Relaxed structures: Au3Cu

In Au3Cu, one Au atom in 24 was replaced by Ag or Cd. All runs used one cell of 32 atoms, in which the atoms and the lattice relaxed.

Au3Cu (Pm-3m), relaxed in HSEsol:
{"group": "Pm-3m", "cell": {"a": 3.976}, "sites": [["Au", "3c", 0, 0.5, 0.5], ["Cu", "1a", 0, 0, 0]]}

Ag substituting for Au in Au3Cu (Pm-3m), 1 in 24, relaxed in r2SCAN:
{"group": "P4/mmm", "cell": {"a": 8.008, "c": 8.05}, "sites": [["Ag", "1a", 0, 0, 0], ["Au", "1b", 0, 0, 0.5], ["Au", "1c", 0.5, 0.5, 0], ["Au", "1d", 0.5, 0.5, 0.5], ["Au", "2e", 0, 0.5, 0.5], ["Au", "2f", 0, 0.5, 0], ["Au", "8s", 0, 0.2493, 0.2486], ["Au", "8t", 0.2497, 0.5, 0.2506], ["Cu", "4j", 0.2515, 0.2515, 0], ["Cu", "4k", 0.2497, 0.2497, 0.5]]}

Ag substituting for Au in Au3Cu (Pm-3m), 1 in 24, relaxed in PBEsol:
{"group": "P4/mmm", "cell": {"a": 7.937, "c": 7.974}, "sites": [["Ag", "1a", 0, 0, 0], ["Au", "1b", 0, 0, 0.5], ["Au", "1c", 0.5, 0.5, 0], ["Au", "1d", 0.5, 0.5, 0.5], ["Au", "2e", 0, 0.5, 0.5], ["Au", "2f", 0, 0.5, 0], ["Au", "8s", 0, 0.2494, 0.2488], ["Au", "8t", 0.2497, 0.5, 0.2504], ["Cu", "4j", 0.2511, 0.2511, 0], ["Cu", "4k", 0.2497, 0.2497, 0.5]]}

Ag substituting for Au in Au3Cu (Pm-3m), 1 in 24, relaxed in HSE06:
{"group": "P4/mmm", "cell": {"a": 8.036, "c": 8.074}, "sites": [["Ag", "1a", 0, 0, 0], ["Au", "1b", 0, 0, 0.5], ["Au", "1c", 0.5, 0.5, 0], ["Au", "1d", 0.5, 0.5, 0.5], ["Au", "2e", 0, 0.5, 0.5], ["Au", "2f", 0, 0.5, 0], ["Au", "8s", 0, 0.2496, 0.2492], ["Au", "8t", 0.2498, 0.5, 0.2504], ["Cu", "4j", 0.2514, 0.2514, 0], ["Cu", "4k", 0.2499, 0.2499, 0.5]]}

Ag substituting for Au in Au3Cu (Pm-3m), 1 in 24, relaxed in HSEsol:
{"group": "P4/mmm", "cell": {"a": 7.923, "c": 8.009}, "sites": [["Ag", "1a", 0, 0, 0], ["Au", "1b", 0, 0, 0.5], ["Au", "1c", 0.5, 0.5, 0], ["Au", "1d", 0.5, 0.5, 0.5], ["Au", "2e", 0, 0.5, 0.5], ["Au", "2f", 0, 0.5, 0], ["Au", "8s", 0, 0.2495, 0.2491], ["Au", "8t", 0.2497, 0.5, 0.2504], ["Cu", "4j", 0.2512, 0.2512, 0], ["Cu", "4k", 0.2499, 0.2499, 0.5]]}

Cd substituting for Au in Au3Cu (Pm-3m), 1 in 24, relaxed in r2SCAN:
{"group": "P4/mmm", "cell": {"a": 8.036, "c": 8.035}, "sites": [["Au", "1b", 0, 0, 0.5], ["Au", "1c", 0.5, 0.5, 0], ["Au", "1d", 0.5, 0.5, 0.5], ["Au", "2e", 0, 0.5, 0.5], ["Au", "2f", 0, 0.5, 0], ["Au", "8s", 0, 0.2499, 0.2488], ["Au", "8t", 0.2498, 0.5, 0.2513], ["Cd", "1a", 0, 0, 0], ["Cu", "4j", 0.2545, 0.2545, 0], ["Cu", "4k", 0.2498, 0.2498, 0.5]]}

Cd substituting for Au in Au3Cu (Pm-3m), 1 in 24, relaxed in PBEsol:
{"group": "P4/mmm", "cell": {"a": 7.949, "c": 7.993}, "sites": [["Au", "1b", 0, 0, 0.5], ["Au", "1c", 0.5, 0.5, 0], ["Au", "1d", 0.5, 0.5, 0.5], ["Au", "2e", 0, 0.5, 0.5], ["Au", "2f", 0, 0.5, 0], ["Au", "8s", 0, 0.25, 0.2492], ["Au", "8t", 0.2499, 0.5, 0.2511], ["Cd", "1a", 0, 0, 0], ["Cu", "4j", 0.2539, 0.2539, 0], ["Cu", "4k", 0.2498, 0.2498, 0.5]]}

Cd substituting for Au in Au3Cu (Pm-3m), 1 in 24, relaxed in HSE06:
{"group": "P4/mmm", "cell": {"a": 8.066, "c": 8.058}, "sites": [["Au", "1b", 0, 0, 0.5], ["Au", "1c", 0.5, 0.5, 0], ["Au", "1d", 0.5, 0.5, 0.5], ["Au", "2e", 0, 0.5, 0.5], ["Au", "2f", 0, 0.5, 0], ["Au", "8s", 0, 0.2502, 0.2494], ["Au", "8t", 0.25, 0.5, 0.2511], ["Cd", "1a", 0, 0, 0], ["Cu", "4j", 0.2542, 0.2542, 0], ["Cu", "4k", 0.25, 0.25, 0.5]]}

Cd substituting for Au in Au3Cu (Pm-3m), 1 in 24, relaxed in HSEsol:
{"group": "P4/mmm", "cell": {"a": 7.933, "c": 8.029}, "sites": [["Au", "1b", 0, 0, 0.5], ["Au", "1c", 0.5, 0.5, 0], ["Au", "1d", 0.5, 0.5, 0.5], ["Au", "2e", 0, 0.5, 0.5], ["Au", "2f", 0, 0.5, 0], ["Au", "8s", 0, 0.2501, 0.2493], ["Au", "8t", 0.2499, 0.5, 0.2511], ["Cd", "1a", 0, 0, 0], ["Cu", "4j", 0.2539, 0.2539, 0], ["Cu", "4k", 0.2499, 0.2499, 0.5]]}
